Relaxed structures: CaBi2TiO6

In CaBi2TiO6 at 8 GPa, every Ti atom was replaced by Zr or Hf. Each began in the structure of CaBi2TiO6, and the atoms and the lattice relaxed at 8 GPa within its symmetry.

CaBi2ZrO6 (R3), at 8 GPa, relaxed in HSE06 (VASP):
{"group": "R3", "cell": {"a": 5.831, "c": 14.176}, "sites": [["Bi", "3a", 0, 0, 0.2795], ["Bi", "3a", 0, 0, 0.7793], ["Ca", "3a", 0, 0, 0.0051], ["O", "9b", 0.0766, 0.3488, 0.5578], ["O", "9b", 0.0786, 0.6866, 0.06], ["Zr", "3a", 0, 0, 0.4989]]}

CaBi2ZrO6 (R3), at 8 GPa, relaxed in PBEsol (GPAW):
{"group": "R3", "cell": {"a": 5.815, "c": 14.0}, "sites": [["Bi", "3a", 0, 0, 0.276], ["Bi", "3a", 0, 0, 0.776], ["Ca", "3a", 0, 0, 0.0053], ["O", "9b", 0.0743, 0.348, 0.5592], ["O", "9b", 0.0773, 0.6864, 0.0605], ["Zr", "3a", 0, 0, 0.4997]]}

CaBi2ZrO6 (R3), at 8 GPa, relaxed in r2SCAN (VASP):
{"group": "R3", "cell": {"a": 5.852, "c": 14.107}, "sites": [["Bi", "3a", 0, 0, 0.2771], ["Bi", "3a", 0, 0, 0.777], ["Ca", "3a", 0, 0, 0.0054], ["O", "9b", 0.0754, 0.3486, 0.5588], ["O", "9b", 0.0779, 0.6861, 0.0602], ["Zr", "3a", 0, 0, 0.4996]]}

CaBi2HfO6 (R3), at 8 GPa, relaxed in HSE06 (VASP):
{"group": "R3", "cell": {"a": 5.81, "c": 14.155}, "sites": [["Bi", "3a", 0, 0, 0.2787], ["Bi", "3a", 0, 0, 0.7791], ["Ca", "3a", 0, 0, 0.0047], ["Hf", "3a", 0, 0, 0.4975], ["O", "9b", 0.0767, 0.3455, 0.558], ["O", "9b", 0.0805, 0.6885, 0.0608]]}

CaBi2HfO6 (R3), at 8 GPa, relaxed in PBEsol (GPAW):
{"group": "R3", "cell": {"a": 5.808, "c": 14.022}, "sites": [["Bi", "3a", 0, 0, 0.2754], ["Bi", "3a", 0, 0, 0.7763], ["Ca", "3a", 0, 0, 0.0049], ["Hf", "3a", 0, 0, 0.4984], ["O", "9b", 0.0739, 0.347, 0.5596], ["O", "9b", 0.0777, 0.6872, 0.0608]]}

CaBi2HfO6 (R3), at 8 GPa, relaxed in r2SCAN (VASP):
{"group": "R3", "cell": {"a": 5.826, "c": 14.091}, "sites": [["Bi", "3a", 0, 0, 0.2762], ["Bi", "3a", 0, 0, 0.7768], ["Ca", "3a", 0, 0, 0.0047], ["Hf", "3a", 0, 0, 0.498], ["O", "9b", 0.0753, 0.3441, 0.5591], ["O", "9b", 0.0799, 0.6882, 0.061]]}
